Relaxed structures: Bi2SeTe2

Sheets with different numbers of (0001) layers were taken from layered Bi2SeTe2, stacked as in the bulk. Each sheet stands free in vacuum, and its atoms and in-plane lattice relaxed.

A sheet of Bi2SeTe2 (R3m), 1 layer, relaxed in PBE+D3(BJ) (GPAW):
5
Lattice="4.2687 0 0 -2.1343 3.6968 0 0 0 20.4" pbc="T T F"
Te 0 2.465 6.476
Bi 2.134 1.232 8.26
Te 0 0 10.342
Bi 0 2.465 12.429
Se 2.134 1.232 13.919

A sheet of Bi2SeTe2 (R3m), 2 layers, relaxed in PBE+D3(BJ) (GPAW):
10
Lattice="4.2836 0 0 -2.1418 3.7097 0 0 0 30.2394" pbc="T T F"
Te 0 2.473 6.459
Bi 2.142 1.237 8.232
Te 0 0 10.313
Bi 0 2.473 12.376
Se 2.142 1.237 13.88
Te 0 0 16.358
Bi 0 2.473 18.14
Te 2.142 1.237 20.212
Bi 0 0 22.298
Se 0 2.473 23.778
